Computed properties of SnCd4S4Se (R3m)

This crystal was built from SnGe4S4Se (R3m; itself made from SnGe4SeTe4 by substitution) by replacing Ge by Cd.

How was it computed?
We optimised the atoms and lattice with plane-wave rev-vdW-DF2 in VASP, keeping the symmetry.

Computing times, on virtual CPUs of a shared server
Method | k-points | One run
rev-vdW-DF2 (VASP) | 8×8×8 | 3.4 min on 8 CPUs
One run is the wall time to compute the 10-atom cell from scratch, at fixed geometry with those k-points, plus any analysis of its bands, orbitals and charges, which differs between methods.

The density of states is a broadened average over interpolated bands, and can be 20% or more from the value at the Fermi level itself. The formation energy's elemental references include the S8 molecule.

What does the calculation predict?
Formation energy (eV/atom): rev-vdW-DF2 gives −0.588
Volume per atom (Å³): rev-vdW-DF2 gives 21.69
Density of states at E_F (states/eV per atom): rev-vdW-DF2 gives 0.10

It has no band gap in rev-vdW-DF2.

Where are the atoms?
data_SnCd4S4Se
_symmetry_space_group_name_H-M 'R3m'
_symmetry_Int_Tables_number 160
_cell_length_a 3.943
_cell_length_b 3.943
_cell_length_c 48.32
_cell_angle_alpha 90
_cell_angle_beta 90
_cell_angle_gamma 120
loop_
_atom_site_label
_atom_site_fract_x
_atom_site_fract_y
_atom_site_fract_z
S1 0 0 0.4971
S2 0 0 0.0992
S3 0 0 0.7014
S4 0 0 0.3044
Cd1 0 0 0.1947
Cd2 0 0 0.7975
Cd3 0 0 0.4004
Cd4 0 0 0.0032
Se1 0 0 0.8968
Sn1 0 0 0.6018